Relaxed structures: EuCo2Al9

One point defect at a time was put into EuCo2Al9: Co vacancy; Al interstitial; N interstitial. The perfect cell has 24 atoms. Its lattice was held, and the atoms relaxed.

EuCo2Al9 (P6/mmm), spin-polarized, relaxed in PBE (VASP):
{"group": "P6/mmm", "cell": {"a": 7.878, "c": 3.879}, "sites": [["Al", "3f", 0, 0.5, 0], ["Al", "6m", 0.2126, 0.4253, 0.5], ["Co", "2c", "1/3", "2/3", 0], ["Eu", "1a", 0, 0, 0]]}

A neutral Co vacancy in EuCo2Al9 (P6/mmm), 24-atom cell, spin-polarized, relaxed in PBE (VASP):
{"group": "P-6m2", "cell": {"a": 7.878, "c": 7.758}, "sites": [["Al", "3j", 0.51, 0.02, 0], ["Al", "3k", 0.0014, 0.5007, 0.5], ["Al", "6n", 0.2128, 0.4257, 0.2441], ["Al", "6n", 0.42, 0.21, 0.2552], ["Co", "1c", "1/3", "2/3", 0], ["Co", "1d", "1/3", "2/3", 0.5], ["Co", "1f", "2/3", "1/3", 0.5], ["Eu", "1a", 0, 0, 0], ["Eu", "1b", 0, 0, 0.5]]}

A neutral Al interstitial in EuCo2Al9 (P6/mmm), 24-atom cell, spin-polarized, relaxed in PBE (VASP):
25
Lattice="0 0 -7.7576 -3.9388 -6.8223 0 -3.9388 6.8223 0" pbc="T T T"
Al -5.245 -1.519 -5.913
Al -2.318 -1.519 -5.913
Al -5.245 1.52 -5.911
Al -2.318 1.52 -5.911
Al -3.781 -3.918 -5.811
Al -3.781 3.919 -5.816
Al -5.753 -3.408 -3.879
Co -3.781 -2.147 -3.879
Eu -7.72 -0.012 -3.879
Al -4.963 0 -3.879
Al -2.6 0 -3.879
Co -3.781 2.147 -3.879
Al -5.749 3.414 -3.879
Al -3.781 -3.918 -1.946
Al -3.781 3.919 -1.942
Al -5.245 -1.519 -1.844
Al -2.318 -1.519 -1.844
Al -5.245 1.52 -1.846
Al -2.318 1.52 -1.846
Al -5.749 -3.414 0
Co -3.781 -2.269 0
Eu -7.72 0.006 0
Al -3.781 0 0
Co -3.781 2.27 0
Al -5.753 3.409 0

A neutral N interstitial in EuCo2Al9 (P6/mmm), 24-atom cell, spin-polarized, relaxed in PBE (VASP):
{"group": "Amm2", "cell": {"a": 7.758, "b": 13.645, "c": 7.878}, "sites": [["Al", "4c", 0.2584, 0, 0.4913], ["Al", "4d", 0, 0.1056, 0.324], ["Al", "4d", 0, 0.1109, 0.6829], ["Al", "4d", 0, 0.2176, 0.0049], ["Al", "4e", 0.5, 0.1056, 0.6838], ["Al", "4e", 0.5, 0.109, 0.3179], ["Al", "4e", 0.5, 0.2128, 0.0046], ["Al", "8f", 0.2499, 0.2478, 0.7558], ["Co", "8f", 0.2512, 0.1657, 0.5035], ["Eu", "4c", 0.2427, 0, 0.003], ["N", "2a", 0, 0, 0.82]]}
